Orthorhombic LaSrBi from first principles

This crystal was built from BaSrBi (Imm2; itself made from Sr2Bi by substitution) by replacing Ba by La.

We optimised the atoms and lattice with plane-wave PBEsol in VASP, keeping the symmetry. For comparison we relaxed it with the machine-learned potential PET-MAD-S 1.6.

Computing times, on virtual CPUs of a shared server
Method | k-points | One run
PBEsol (VASP) | 7×7×7 | 5.7 min on 2 CPUs
PET-MAD-S 1.6 | n/a | under 1 s on 1 CPU
One run is the wall time to compute the 6-atom cell from scratch, at fixed geometry with those k-points, plus any analysis of its bands, orbitals and charges, which differs between methods.

The density of states is a broadened average over interpolated bands, and can be 20% or more from the value at the Fermi level itself.

Property | Method and value
Formation energy (eV/atom) | PBEsol gives −0.676, PET-MAD-S 1.6 gives −0.835
Volume per atom (Å³) | PBEsol gives 35.02, PET-MAD-S 1.6 gives 35.88
Bulk modulus (GPa) | PET-MAD-S 1.6 gives 39
Density of states at E_F (states/eV per atom) | PBEsol gives 1.12

It has no band gap in PBEsol.

At 0 K, PET-MAD-S 1.6 finds no imaginary vibration in a supercell of 24 atoms.

Orthorhombic, Imm2 (No. 44), with a = 4.785 Å, b = 4.895 Å, c = 17.940 Å
Sr 2b (1/2, 0, 0.4992), 2a (0, 0, 0.6779)
La 2b (0, 1/2, 0.4991), 2a (0, 0, 0.3242)
Bi 2a (0, 0, 0.8628), 2a (0, 0, 0.1368)